Crystal record: Sn4Cd4SeSTe6 (P-1)

Sn4Cd4SeSTe6 was modelled from Sn2Ge2SeTe3 (C2/m; itself made from GeTe by substitution) by replacing 50% of the Se by S in an ordered pattern, then replacing Ge by Cd.

How was it computed?
r2SCAN: meta-GGA DFT (VASP), gave the structure
PBEsol: plane-wave DFT (VASP), relaxed for itself

Computing times, on virtual CPUs of a shared Intel Xeon server
Method | k-points | One run
r2SCAN (VASP) | 4×4×4 | not given
r2SCAN (GPAW) | 4×4×4 | 32 min on 8 CPUs
PBEsol (VASP) | 4×4×4 | not given
HSE06 (VASP) | 2×2×2 | not given
One run is the wall time to compute the 16-atom cell from scratch, at fixed geometry with those k-points, plus any analysis of its bands, orbitals and charges, which differs between methods.

A machine-learned potential finds that this structure, once disturbed, distorts and gains at least 27 meV per atom. The formation energy's elemental references include the S8 molecule. The density of states is a broadened average over interpolated bands, and can be 20% or more from the value at the Fermi level itself.

Where are the atoms?
{"space_group": "P-1 (No. 2)", "abc_angstrom": [7.431, 8.633, 8.672], "angles": [60.18, 88.84, 73.09], "sites": [["Cd", "2i", 0.236, 0.7638, 0.3523], ["Cd", "2i", 0.2424, 0.2599, 0.3611], ["S", "1a", 0, 0, 0], ["Se", "1c", 0, 0.5, 0], ["Sn", "2i", 0.2384, 0.2429, 0.8868], ["Sn", "2i", 0.7595, 0.2498, 0.112], ["Te", "1g", 0, 0.5, 0.5], ["Te", "1b", 0, 0, 0.5], ["Te", "2i", 0.5001, 0.4971, 0.2582], ["Te", "2i", 0.5038, 0.0049, 0.7401]]}

What is known of its stability?
At 0 K, the machine-learned potential PET-MAD-S 1.6 finds it unstable, with imaginary vibration at the zone centre (down to 46i cm⁻¹).

What does the calculation predict?
Property | r2SCAN | PBEsol
Formation energy (eV/atom) | −0.366 | −0.314
Volume per atom (Å³) | 28.53 | 27.40
Density of states within 0.4 eV of E_F (states/eV per atom) | 0.15 | 0.20

It has no band gap in r2SCAN, and the states at the Fermi level are mainly Te p and Sn s.